Relaxed structures: HfZrO4

A uniaxial stress strained HfZrO4 along [010]. Positive strain is tensile. Indices refer to the conventional cell of the ordered crystal (Pc). The atoms and the rest of the lattice relaxed, so that the only stress is the imposed one.

HfZrO4 (Pc), +0.8% uniaxial strain along [010], relaxed in PBEsol (GPAW):
{"group": "Pc", "cell": {"a": 5.019, "b": 5.279, "c": 5.045, "beta": 90.19}, "sites": [["Hf", "2a", 0.2697, 0.2833, 0.7581], ["O", "2a", 0.0707, 0.3829, 0.1186], ["O", "2a", 0.4589, 0.0169, 0.0105], ["O", "2a", 0.5383, 0.4827, 0.5073], ["O", "2a", 0.9283, 0.1181, 0.6221], ["Zr", "2a", 0.7341, 0.2174, 0.2573]]}

HfZrO4 (Pc), +1.6% uniaxial strain along [010], relaxed in PBEsol (GPAW):
{"group": "Pc", "cell": {"a": 5.006, "b": 5.321, "c": 5.037, "beta": 90.17}, "sites": [["Hf", "2a", 0.2698, 0.2837, 0.7583], ["O", "2a", 0.0705, 0.383, 0.1192], ["O", "2a", 0.459, 0.0183, 0.0101], ["O", "2a", 0.5382, 0.4814, 0.5065], ["O", "2a", 0.9285, 0.1181, 0.6225], ["Zr", "2a", 0.734, 0.2169, 0.2575]]}

HfZrO4 (Pc), +2.4% uniaxial strain along [010], relaxed in PBEsol (GPAW):
{"group": "Pc", "cell": {"a": 4.994, "b": 5.363, "c": 5.03, "beta": 90.16}, "sites": [["Hf", "2a", 0.2698, 0.2843, 0.7586], ["O", "2a", 0.07, 0.3832, 0.1195], ["O", "2a", 0.4594, 0.0199, 0.0096], ["O", "2a", 0.5379, 0.4798, 0.5057], ["O", "2a", 0.929, 0.1181, 0.6227], ["Zr", "2a", 0.734, 0.2163, 0.2578]]}

HfZrO4 (Pc), +2.4% uniaxial strain along [010], other dimensions held, relaxed in PBEsol (GPAW):
{"group": "Pc", "cell": {"a": 5.032, "b": 5.363, "c": 5.053, "beta": 90.2}, "sites": [["Hf", "2a", 0.2689, 0.2838, 0.7602], ["O", "2a", 0.067, 0.3851, 0.1163], ["O", "2a", 0.4621, 0.0226, 0.0113], ["O", "2a", 0.535, 0.4772, 0.5071], ["O", "2a", 0.932, 0.1161, 0.6195], ["Zr", "2a", 0.735, 0.217, 0.2595]]}
